Tetragonal ZrPd2Zn2 from first principles

The starting structure is a calculated one from the Alexandria database (agm003029709).

r2SCAN: meta-GGA DFT (our DFT code), gave the structure
HSE06: hybrid DFT (our DFT code), at the r2SCAN geometry
PBEsol: plane-wave DFT (our DFT code), relaxed for itself
MACE-MPA-0: machine-learned potential, relaxed for itself

Computing times, on virtual CPUs of a shared AMD EPYC server
Method | k-points | One run
r2SCAN (our DFT code) | 4×4×11 | 54 s on 1 CPU
r2SCAN (VASP) | 4×4×11 | not given
PBEsol (our DFT code) | 4×4×11 | 39 s on 1 CPU
r2SCAN+SOC (our DFT code) | 4×4×11 | 75 s on 2 CPUs
HSE06 (our DFT code) | 4×4×10 | 2.4 min on 4 CPUs
MACE-MPA-0 | n/a | under 1 s on 1 CPU
One run is the wall time to compute the 10-atom cell from scratch, at fixed geometry with those k-points, plus any analysis of its bands, orbitals and charges, which differs between methods.

HSE06 tends to make a metal's bands too wide and its moments too large, so a GGA is often nearer to measurement. The density of states is a broadened average over interpolated bands, and can be 20% or more from the value at the Fermi level itself.

Tetragonal, P4/mbm (No. 127), with a = 7.405 Å, c = 2.862 Å
Zn 4g (0.118, 0.382, 0)
Zr 2a (0, 0, 0)
Pd 4h (0.321, 0.179, 1/2)

Property | r2SCAN | HSE06 | PBEsol | MACE-MPA-0
Formation energy (eV/atom) | −0.516 | n/a | −0.514 | −0.495
Volume per atom (Å³) | 15.69 | n/a | 15.37 | 16.04
Bulk modulus (GPa) | n/a | n/a | 153 | 130
Density of states at E_F (states/eV per atom) | 0.60 | 0.50 | 0.64 | n/a
Shear modulus (GPa) | n/a | n/a | 57 | 43
Debye temperature from elasticity (K) | n/a | n/a | 331 | 291
Highest phonon at Γ (cm⁻¹) | n/a | n/a | 271 | 232

It has no band gap in r2SCAN. It has none in HSE06 either. With 6×6×15 k-points in place of 4×4×11, r2SCAN gives a density of states at E_F of 0.55 states/eV per atom.

At 0 K, PBEsol finds no imaginary vibration at the zone centre, though MACE-MPA-0 finds a vibration that is very soft or unstable.